Relaxed structures: Si5Ge3

One point defect at a time was put into Si5Ge3: Si vacancy (next to 3 Ge and 1 Si); Si vacancy (next to 4 Si); Si-on-Ge antisite. The perfect cell has 32 atoms. Its lattice was held, and the atoms relaxed.

A neutral Si vacancy (next to 3 Ge and 1 Si) in Si5Ge3 (P-43m), 32-atom cell, spin-polarized, relaxed in PBEsol (GPAW):
{"group": "R3m", "cell": {"a": 15.632, "c": 9.573}, "sites": [["Ge", "9b", 0.0751, 0.1503, 0.9218], ["Ge", "9b", 0.1659, 0.0829, 0.5833], ["Ge", "18c", 0.0835, 0.4154, 0.915], ["Si", "3a", 0, 0, 0.2479], ["Si", "9b", 0.0003, 0.5001, 0.2514], ["Si", "9b", 0.0003, 0.5002, 0.003], ["Si", "9b", 0.0836, 0.1672, 0.6693], ["Si", "9b", 0.1642, 0.0821, 0.3298], ["Si", "18c", 0.0881, 0.4198, 0.664]]}

A neutral Si vacancy (next to 4 Si) in Si5Ge3 (P-43m), 32-atom cell, spin-polarized, relaxed in PBEsol (GPAW):
{"group": "I-43m", "cell": {"a": 11.054}, "sites": [["Ge", "24g", 0.0013, 0.246, 0.246], ["Si", "6b", 0, 0, 0.5], ["Si", "8c", 0.1105, 0.1105, 0.1105], ["Si", "24g", 0.1247, 0.1247, 0.6247]]}

A neutral Si-on-Ge antisite in Si5Ge3 (P-43m), 32-atom cell, relaxed in PBEsol (GPAW):
{"group": "I-42m", "cell": {"a": 11.054, "c": 11.054}, "sites": [["Ge", "2b", 0, 0, 0.5], ["Ge", "4c", 0, 0.5, 0], ["Ge", "16j", 0, 0.2494, 0.7505], ["Si", "2a", 0, 0, 0], ["Si", "8i", 0.1244, 0.1244, 0.1216], ["Si", "8i", 0.1267, 0.1267, 0.6236], ["Si", "8i", 0.2494, 0.2494, 0.9999], ["Si", "16j", 0.1264, 0.3733, 0.3761]]}
